Trigonal AgAu3In4O8 from first principles

AgAu3In4O8 was built from AgInO2 (R-3m) by replacing 75% of the Ag by Au in an ordered pattern.

How was it computed?
Our DFT code relaxed the cell in HSE06, with our DFT code's soft PAW datasets, plane waves to 420 eV, Gaussian smearing of 0.02 eV. A copy was also relaxed with r2SCAN (our DFT code) and the machine-learned potential SevenNet-l3i5+D3(BJ).

Computing times, on virtual CPUs of a shared AMD EPYC server
Method | k-points | One run
HSE06 (our DFT code) | 5×5×5 | 51 s on 6 CPUs
r2SCAN (our DFT code) | 5×5×5 | 55 s on 1 CPU
OFR2 (VASP) | 5×5×5 | not given
mBJ (VASP) | 5×5×5 | not given
r2SCANh (our DFT code) | 3×3×3 | 70 s on 2 CPUs
SevenNet-l3i5+D3(BJ) | n/a | under 1 s on 1 CPU
One run is the wall time to compute the 16-atom cell from scratch, at fixed geometry with those k-points, plus any analysis of its bands, orbitals and charges, which differs between methods. Semilocal runs correct the energies, forces and stresses of r2SCANh (our DFT code) for a coarse k-mesh, and a single run's time leaves them out.

What does the calculation predict?
Property | Method and value
Band gap (eV) | HSE06 gives 1.26, r2SCAN gives 0.52
Formation energy (eV/atom) | HSE06 gives −1.029, r2SCAN gives −1.199, SevenNet-l3i5+D3(BJ) gives −1.034
Volume per atom (Å³) | HSE06 gives 14.76, r2SCAN gives 14.75, SevenNet-l3i5+D3(BJ) gives 15.09
Bulk modulus (GPa) | SevenNet-l3i5+D3(BJ) gives 126

In HSE06 the gap is direct in this ordered cell. Local-orbital LDA in the program SIESTA disagrees on the band gap, giving 0.14 eV. PBEsol in our DFT code disagrees on the band gap, giving 0.15 eV.

What is known of its stability?
At 0 K, PBEsol in our DFT code finds no imaginary vibration at the zone centre. Its HSE06 energy of mixing from AgInO2 and AuInO2 in the R-3m structure is −11 meV/atom.

Where are the atoms?
The crystal is trigonal (R-3m). Its primitive cell in POSCAR format:
AgAu3In4O8
1.0
-3.3145 -5.7409 0
-3.3145 5.7409 0
0 -3.8273 -6.2069
O Au Ag In
8 3 1 4
Direct
0.6123 0.8921 0.672
0.6141 0.3859 0.6578
0.1079 0.8921 0.672
0.1079 0.3877 0.672
0.8921 0.1079 0.328
0.8921 0.6123 0.328
0.3877 0.1079 0.328
0.3859 0.6141 0.3422
0 0 0
0 0.5 0
0.5 0 0
0.5 0.5 0
0.5 0 0.5
0.5 0.5 0.5
0 0 0.5
0 0.5 0.5